Monoclinic MgBeGe2As2P2 from first principles

MgBeGe2As2P2 was modelled from MgBeSi2P4 (I-4) by replacing Si by Ge, then replacing 50% of the P by As in an ordered pattern.

How was it computed?
Our DFT code relaxed the cell in PBEsol, with our DFT code's soft PAW datasets, plane waves to 420 eV, Gaussian smearing of 0.02 eV. That geometry also served for the hybrid HSE06 (VASP). A copy was also relaxed with the machine-learned potential PET-OMAD-S.

Computing times, on virtual CPUs of a shared AMD EPYC server
Method | k-points | One run
PBEsol (our DFT code) | 7×7×7 | 98 s on 1 CPU
r2SCAN (our DFT code) | 7×7×7 | 67 s on 1 CPU
HSE06 (VASP) | 4×4×4 | not given
DD-RSH-CAM (VASP) | 4×4×4 | not given
PET-OMAD-S | n/a | under 1 s on 1 CPU
One run is the wall time to compute the 8-atom cell from scratch, at fixed geometry with those k-points, plus any analysis of its bands, orbitals and charges, which differs between methods. One run of DD-RSH-CAM (VASP) leaves out the run for its permittivity.

The formation energy's elemental references include orthorhombic P.

What does the calculation predict?
Band gap (eV): PBEsol gives 0.62, HSE06 gives 1.41
Formation energy (eV/atom): PBEsol gives −0.197, PET-OMAD-S gives −0.198
Volume per atom (Å³): PBEsol gives 20.72, PET-OMAD-S gives 20.71
Bulk modulus (GPa): PBEsol gives 71, PET-OMAD-S gives 69
Harmonic-mean electron mass (m_e): PBEsol gives 0.204

In PBEsol the gap is indirect; the valence edge is mainly As p and P p.

What is known of its stability?
At 0 K, PBEsol finds no imaginary vibration at the zone centre. Its PBEsol energy of mixing from MgBeGe2P4 and MgBeGe2As4 in the I-4 structure is +4 meV/atom.

Where are the atoms?
The crystal is monoclinic (C2). Its primitive cell in POSCAR format:
MgBeGe2As2P2
1.0
-2.7526 -2.7907 5.4701
2.7526 2.7907 5.4701
-2.7144 2.7527 -5.4701
Be Mg Ge P As
1 1 2 2 2
Direct
0.2587 0.7587 0.5
0.9894 0.9894 0
0.4977 0.4977 0
0.7516 0.2516 0.5
0.1416 0.611 0.0203
0.5907 0.1213 0.9797
0.3733 0.4067 0.5095
0.8972 0.8637 0.4905